Relaxed structures: KNaRu2O6

The amount of Li in KNaRu2O6 was varied, by putting it in place of one Na atom in cells of 60 and 40 atoms. In each cell the atoms and the lattice relaxed.

KNaRu2O6 (C2/c), spin-polarized, not the ground state, relaxed in HSE06:
{"group": "C2/c", "cell": {"a": 8.148, "b": 13.587, "c": 7.017, "beta": 101.81}, "sites": [["K", "4e", 0, 0.0635, 0.75], ["Na", "4e", 0, 0.3363, 0.25], ["O", "8f", 0.0446, 0.3431, 0.5911], ["O", "8f", 0.1989, 0.0692, 0.1254], ["O", "8f", 0.2464, 0.2053, 0.8443], ["Ru", "8f", 0.1706, 0.3321, 0.8715]]}

KNaRu2O6 (C2/c), spin-polarized, not the ground state, relaxed in HISS:
{"group": "C2/c", "cell": {"a": 8.114, "b": 13.515, "c": 6.994, "beta": 101.9}, "sites": [["K", "4e", 0, 0.063, 0.75], ["Na", "4e", 0, 0.337, 0.25], ["O", "8f", 0.0441, 0.343, 0.5913], ["O", "8f", 0.1994, 0.0696, 0.1257], ["O", "8f", 0.2458, 0.2052, 0.8447], ["Ru", "8f", 0.1708, 0.3321, 0.8714]]}

Li substituting for Na in KNaRu2O6 (C2/c), 16.7% Li, spin-polarized, not the ground state, relaxed in HSE06:
{"group": "C2", "cell": {"a": 14.646, "b": 13.734, "c": 11.539, "beta": 103.91}, "sites": [["K", "2a", 0, 0.8504, 0], ["K", "2b", 0, 0.4765, 0.5], ["K", "4c", 0.1659, 0.9838, 0.8307], ["K", "4c", 0.1681, 0.3504, 0.323], ["Li", "2a", 0, 0.234, 0], ["Na", "2b", 0, 0.0909, 0.5], ["Na", "4c", 0.1637, 0.5761, 0.83], ["Na", "4c", 0.1705, 0.7569, 0.3314], ["O", "4c", 0.0202, 0.3468, 0.6846], ["O", "4c", 0.0273, 0.9828, 0.1753], ["O", "4c", 0.0369, 0.5783, 0.9143], ["O", "4c", 0.0389, 0.7594, 0.4154], ["O", "4c", 0.0523, 0.1249, 0.7069], ["O", "4c", 0.054, 0.2064, 0.1829], ["O", "4c", 0.1117, 0.62, 0.6297], ["O", "4c", 0.1177, 0.7149, 0.1298], ["O", "4c", 0.1234, 0.2569, 0.9305], ["O", "4c", 0.1271, 0.0785, 0.4152], ["O", "4c", 0.141, 0.8434, 0.6634], ["O", "4c", 0.1429, 0.4924, 0.161], ["O", "4c", 0.1938, 0.4873, 0.5021], ["O", "4c", 0.1942, 0.8448, 0.9948], ["O", "4c", 0.2005, 0.2635, 0.7586], ["O", "4c", 0.2072, 0.0714, 0.2499], ["O", "4c", 0.2205, 0.7112, 0.5333], ["O", "4c", 0.2217, 0.6217, 0.0288], ["Ru", "4c", 0.0657, 0.2491, 0.7714], ["Ru", "4c", 0.0707, 0.0841, 0.2553], ["Ru", "4c", 0.097, 0.7469, 0.5737], ["Ru", "4c", 0.0983, 0.5888, 0.072], ["Ru", "4c", 0.236, 0.5849, 0.5909], ["Ru", "4c", 0.2395, 0.7485, 0.0837]]}

Li substituting for Na in KNaRu2O6 (C2/c), 16.7% Li, spin-polarized, not the ground state, relaxed in PBEsol:
{"group": "C2", "cell": {"a": 14.597, "b": 13.523, "c": 11.521, "beta": 103.5}, "sites": [["K", "2a", 0, 0.8481, 0], ["K", "2b", 0, 0.4777, 0.5], ["K", "4c", 0.1657, 0.9861, 0.8302], ["K", "4c", 0.1683, 0.3478, 0.3237], ["Li", "2a", 0, 0.2357, 0], ["Na", "2b", 0, 0.089, 0.5], ["Na", "4c", 0.1634, 0.5719, 0.8298], ["Na", "4c", 0.1705, 0.7618, 0.3311], ["O", "4c", 0.0178, 0.3525, 0.684], ["O", "4c", 0.0245, 0.9775, 0.175], ["O", "4c", 0.036, 0.5751, 0.914], ["O", "4c", 0.038, 0.7634, 0.4147], ["O", "4c", 0.0516, 0.1261, 0.7053], ["O", "4c", 0.0531, 0.2058, 0.1805], ["O", "4c", 0.1121, 0.6199, 0.6308], ["O", "4c", 0.1186, 0.7143, 0.1317], ["O", "4c", 0.1244, 0.261, 0.9319], ["O", "4c", 0.128, 0.075, 0.416], ["O", "4c", 0.1439, 0.8478, 0.6647], ["O", "4c", 0.1456, 0.4872, 0.1622], ["O", "4c", 0.1908, 0.8497, 0.9937], ["O", "4c", 0.1913, 0.481, 0.5021], ["O", "4c", 0.1996, 0.2684, 0.7586], ["O", "4c", 0.2063, 0.0679, 0.2495], ["O", "4c", 0.2195, 0.7102, 0.5307], ["O", "4c", 0.2213, 0.622, 0.0272], ["Ru", "4c", 0.0653, 0.2523, 0.7721], ["Ru", "4c", 0.0703, 0.0816, 0.2554], ["Ru", "4c", 0.0973, 0.7493, 0.5735], ["Ru", "4c", 0.0989, 0.586, 0.0721], ["Ru", "4c", 0.2357, 0.5817, 0.5907], ["Ru", "4c", 0.2394, 0.7513, 0.0833]]}

Li substituting for Na in KNaRu2O6 (C2/c), 16.7% Li, spin-polarized, not the ground state, relaxed in r2SCAN:
{"group": "C2", "cell": {"a": 14.667, "b": 13.472, "c": 11.487, "beta": 103.31}, "sites": [["K", "2a", 0, 0.848, 0], ["K", "2b", 0, 0.4779, 0.5], ["K", "4c", 0.166, 0.9873, 0.8293], ["K", "4c", 0.1686, 0.3469, 0.3231], ["Li", "2a", 0, 0.2364, 0], ["Na", "2b", 0, 0.0864, 0.5], ["Na", "4c", 0.1633, 0.5678, 0.8297], ["Na", "4c", 0.1708, 0.7643, 0.3314], ["O", "4c", 0.0195, 0.3545, 0.6867], ["O", "4c", 0.0259, 0.977, 0.177], ["O", "4c", 0.0364, 0.5774, 0.913], ["O", "4c", 0.0386, 0.7613, 0.4139], ["O", "4c", 0.0517, 0.1261, 0.704], ["O", "4c", 0.0542, 0.2067, 0.1812], ["O", "4c", 0.1117, 0.6188, 0.6315], ["O", "4c", 0.1185, 0.7156, 0.132], ["O", "4c", 0.1233, 0.2593, 0.9325], ["O", "4c", 0.1276, 0.0761, 0.4172], ["O", "4c", 0.142, 0.8483, 0.663], ["O", "4c", 0.1437, 0.4869, 0.1603], ["O", "4c", 0.1932, 0.4798, 0.5033], ["O", "4c", 0.1934, 0.8512, 0.9952], ["O", "4c", 0.2, 0.267, 0.7579], ["O", "4c", 0.2068, 0.0687, 0.2487], ["O", "4c", 0.2201, 0.7105, 0.5305], ["O", "4c", 0.2217, 0.6217, 0.0263], ["Ru", "4c", 0.0653, 0.2525, 0.7719], ["Ru", "4c", 0.0706, 0.0819, 0.2561], ["Ru", "4c", 0.097, 0.7486, 0.5734], ["Ru", "4c", 0.0987, 0.5868, 0.0718], ["Ru", "4c", 0.2358, 0.5815, 0.5907], ["Ru", "4c", 0.2397, 0.7514, 0.0832]]}

Li substituting for Na in KNaRu2O6 (C2/c), 16.7% Li, spin-polarized, not the ground state, relaxed in HISS:
{"group": "C2", "cell": {"a": 14.584, "b": 13.656, "c": 11.512, "beta": 103.99}, "sites": [["K", "2a", 0, 0.8508, 0], ["K", "2b", 0, 0.476, 0.5], ["K", "4c", 0.1658, 0.9831, 0.8306], ["K", "4c", 0.1682, 0.3511, 0.3235], ["Li", "2a", 0, 0.2348, 0], ["Na", "2b", 0, 0.09, 0.5], ["Na", "4c", 0.1635, 0.5754, 0.8299], ["Na", "4c", 0.1705, 0.7575, 0.3314], ["O", "4c", 0.0205, 0.3466, 0.685], ["O", "4c", 0.0277, 0.9835, 0.1751], ["O", "4c", 0.037, 0.5788, 0.9149], ["O", "4c", 0.0391, 0.7593, 0.4159], ["O", "4c", 0.0522, 0.1247, 0.7073], ["O", "4c", 0.0543, 0.2068, 0.184], ["O", "4c", 0.1116, 0.6199, 0.6293], ["O", "4c", 0.1177, 0.7149, 0.1294], ["O", "4c", 0.1233, 0.2566, 0.9298], ["O", "4c", 0.127, 0.0785, 0.4147], ["O", "4c", 0.1408, 0.843, 0.663], ["O", "4c", 0.1425, 0.4925, 0.1606], ["O", "4c", 0.1941, 0.4878, 0.5025], ["O", "4c", 0.1947, 0.8443, 0.9952], ["O", "4c", 0.2007, 0.2631, 0.7591], ["O", "4c", 0.2074, 0.0714, 0.2503], ["O", "4c", 0.2205, 0.7113, 0.5339], ["O", "4c", 0.2216, 0.6215, 0.0292], ["Ru", "4c", 0.0656, 0.2491, 0.7711], ["Ru", "4c", 0.0708, 0.0842, 0.2552], ["Ru", "4c", 0.0969, 0.747, 0.5738], ["Ru", "4c", 0.0985, 0.5887, 0.0721], ["Ru", "4c", 0.236, 0.5849, 0.5909], ["Ru", "4c", 0.2395, 0.7484, 0.0837]]}

Li substituting for Na in KNaRu2O6 (C2/c), 25% Li, spin-polarized, not the ground state, relaxed in HSE06:
{"group": "C2", "cell": {"a": 14.62, "b": 13.798, "c": 8.019, "beta": 112.5}, "sites": [["K", "2a", 0, 0.1921, 0], ["K", "2b", 0, 0.6924, 0.5], ["K", "4c", 0.2477, 0.5604, 0.7421], ["Li", "2a", 0, 0.8053, 0], ["Na", "2b", 0, 0.2855, 0.5], ["Na", "4c", 0.2492, 0.4588, 0.2587], ["O", "4c", 0.0388, 0.8325, 0.2736], ["O", "4c", 0.0502, 0.3298, 0.8037], ["O", "4c", 0.0573, 0.0559, 0.2597], ["O", "4c", 0.0603, 0.5513, 0.7539], ["O", "4c", 0.0806, 0.4665, 0.1287], ["O", "4c", 0.0821, 0.9617, 0.6232], ["O", "4c", 0.16, 0.7844, 0.1024], ["O", "4c", 0.1757, 0.2784, 0.6371], ["O", "4c", 0.1813, 0.6947, 0.4731], ["O", "4c", 0.1951, 0.2015, 0.0138], ["O", "4c", 0.1996, 0.9168, 0.4361], ["O", "4c", 0.2063, 0.4221, 0.9543], ["Ru", "4c", 0.0567, 0.9545, 0.3811], ["Ru", "4c", 0.0613, 0.4558, 0.8898], ["Ru", "4c", 0.1824, 0.7922, 0.3424], ["Ru", "4c", 0.1955, 0.2951, 0.8748]]}

Li substituting for Na in KNaRu2O6 (C2/c), 25% Li, spin-polarized, not the ground state, relaxed in PBEsol:
{"group": "C2", "cell": {"a": 14.569, "b": 13.593, "c": 8.036, "beta": 112.77}, "sites": [["K", "2a", 0, 0.1944, 0], ["K", "2b", 0, 0.6952, 0.5], ["K", "4c", 0.2473, 0.5585, 0.7409], ["Li", "2a", 0, 0.8035, 0], ["Na", "2b", 0, 0.2806, 0.5], ["Na", "4c", 0.2491, 0.4617, 0.2584], ["O", "4c", 0.0386, 0.8333, 0.2698], ["O", "4c", 0.05, 0.3306, 0.8005], ["O", "4c", 0.0607, 0.0616, 0.2604], ["O", "4c", 0.062, 0.5566, 0.7517], ["O", "4c", 0.0801, 0.4699, 0.1291], ["O", "4c", 0.0814, 0.9645, 0.6243], ["O", "4c", 0.1603, 0.7806, 0.1002], ["O", "4c", 0.1765, 0.2734, 0.6372], ["O", "4c", 0.1789, 0.6893, 0.4735], ["O", "4c", 0.1927, 0.1976, 0.0171], ["O", "4c", 0.2, 0.9157, 0.4386], ["O", "4c", 0.2066, 0.4223, 0.9556], ["Ru", "4c", 0.0572, 0.9571, 0.3812], ["Ru", "4c", 0.0615, 0.4587, 0.8893], ["Ru", "4c", 0.1818, 0.7892, 0.3412], ["Ru", "4c", 0.1955, 0.2926, 0.8754]]}

Li substituting for Na in KNaRu2O6 (C2/c), 25% Li, spin-polarized, not the ground state, relaxed in r2SCAN:
{"group": "C2", "cell": {"a": 14.637, "b": 13.572, "c": 8.038, "beta": 113.12}, "sites": [["K", "2a", 0, 0.1946, 0], ["K", "2b", 0, 0.6962, 0.5], ["K", "4c", 0.2471, 0.5576, 0.7404], ["Li", "2a", 0, 0.8025, 0], ["Na", "2b", 0, 0.2793, 0.5], ["Na", "4c", 0.2491, 0.4644, 0.2584], ["O", "4c", 0.0381, 0.832, 0.271], ["O", "4c", 0.0493, 0.3302, 0.8004], ["O", "4c", 0.0595, 0.0612, 0.262], ["O", "4c", 0.0609, 0.557, 0.7534], ["O", "4c", 0.081, 0.4691, 0.1305], ["O", "4c", 0.0823, 0.9629, 0.6258], ["O", "4c", 0.1594, 0.7823, 0.0998], ["O", "4c", 0.1752, 0.2753, 0.6358], ["O", "4c", 0.1803, 0.688, 0.4712], ["O", "4c", 0.1942, 0.1974, 0.0157], ["O", "4c", 0.201, 0.9158, 0.4405], ["O", "4c", 0.2073, 0.4231, 0.9565], ["Ru", "4c", 0.0572, 0.9563, 0.3818], ["Ru", "4c", 0.0613, 0.4586, 0.8895], ["Ru", "4c", 0.1823, 0.7892, 0.342], ["Ru", "4c", 0.1955, 0.2933, 0.8755]]}

Li substituting for Na in KNaRu2O6 (C2/c), 25% Li, spin-polarized, not the ground state, relaxed in HISS:
{"group": "C2", "cell": {"a": 14.56, "b": 13.711, "c": 7.993, "beta": 112.4}, "sites": [["K", "2a", 0, 0.1917, 0], ["K", "2b", 0, 0.6917, 0.5], ["K", "4c", 0.2477, 0.5608, 0.7422], ["Li", "2a", 0, 0.8044, 0], ["Na", "2b", 0, 0.2849, 0.5], ["Na", "4c", 0.2491, 0.4603, 0.2587], ["O", "4c", 0.0391, 0.8322, 0.2754], ["O", "4c", 0.0505, 0.3296, 0.8044], ["O", "4c", 0.0569, 0.0554, 0.2595], ["O", "4c", 0.0602, 0.5511, 0.7548], ["O", "4c", 0.0804, 0.4659, 0.1279], ["O", "4c", 0.082, 0.9619, 0.6225], ["O", "4c", 0.1602, 0.7845, 0.1037], ["O", "4c", 0.1758, 0.2787, 0.6375], ["O", "4c", 0.1815, 0.6948, 0.4728], ["O", "4c", 0.1953, 0.2014, 0.0125], ["O", "4c", 0.1994, 0.917, 0.4359], ["O", "4c", 0.2062, 0.4221, 0.954], ["Ru", "4c", 0.0566, 0.9546, 0.3811], ["Ru", "4c", 0.0614, 0.4558, 0.8898], ["Ru", "4c", 0.1825, 0.7922, 0.3431], ["Ru", "4c", 0.1956, 0.2951, 0.8747]]}
